Orthorhombic Cr2B2C from first principles

The starting structure is that of Cr2B3 (Cmcm), with the B on one of its sites replaced by C.

VASP relaxed the atoms and the lattice in PBE, with PBE PAW potentials (B, C, Cr_pv), a 520 eV cutoff, Gaussian smearing of 0.1 eV and 8×10×8 k-points along the computed cell's own vectors. The spins are collinear and spin–orbit coupling is left out, so no moment has an orbital part. An atom's moment is the part within a sphere round it, so the atoms' moments needn't add up to the cell's. In a test, such moments on V to Ni lay typically 0.2 to 0.4 μB from measured ordered moments. In a test, a search of spin orders like the one below ended with antiparallel spins for three in four known antiferromagnets, and with parallel ones for seven in eight ferromagnets.

Computing times, on virtual CPUs of a shared server
Method | k-points | Work | Runs | Total CPU time
PBE (VASP) | 8×10×8 | 1 cell of 10 atoms, relaxed | 12 | 2.6 h
A total includes any relaxation, mostly from another method's geometry, and further runs for band edges, spin states, other properties or references, whose cells and meshes can differ.

The PBE formation energy is against the pure elements, each relaxed by the same method, and has no fitted corrections. In a test on known compounds, such values lay typically 0.05 eV per atom from measured enthalpies, and over 0.18 in one case of ten. It doesn't show whether the crystal is stable against other compounds.

The crystal is orthorhombic (Cmcm). Its 10-atom cell in JSON:
{"lattice_angstrom": [[3.1479, 0.0, 0.0], [0.0, 0.0, 2.7992], [1.5739, -8.8222, 0.0]], "species": ["B", "B", "B", "B", "C", "C", "Cr", "Cr", "Cr", "Cr"], "fractional": [[0.9741, 0.75, 0.0517], [0.0259, 0.25, 0.9483], [0.8761, 0.75, 0.2477], [0.1239, 0.25, 0.7523], [0.1767, 0.75, 0.6466], [0.8233, 0.25, 0.3534], [0.5704, 0.75, 0.8593], [0.4296, 0.25, 0.1407], [0.2964, 0.75, 0.4072], [0.7036, 0.25, 0.5928]]}

Spin moments in μB, in the same order of atoms:
PBE: 0.02 −0.02 0.01 −0.01 0.00 0.00 1.06 −1.06 1.07 −1.07

Property | Method and value
Net spin moment of the 10-atom cell | PBE gives 0.00 μB
Formation energy | PBE gives −0.099 eV/atom
Volume | PBE gives 7.77 Å³ per atom

In PBE the state given has antiparallel spins that cancel, and no gap or one of under 0.1 eV. Its spins started with sizes of 3 μB on Cr. The crystal was first relaxed from a start with parallel spins, and two other patterns of signs were then tried at that geometry. The lower lay 30 meV per atom of Cr below the first state, so it was relaxed in its turn and is the one given. The first had parallel spins, with a net moment of 3.27 μB for this cell. An order that wasn't tried may lie lower. The relaxation kept the symmetry of the atoms and their starting spins. Any distortions of under 0.02 Å were then averaged out.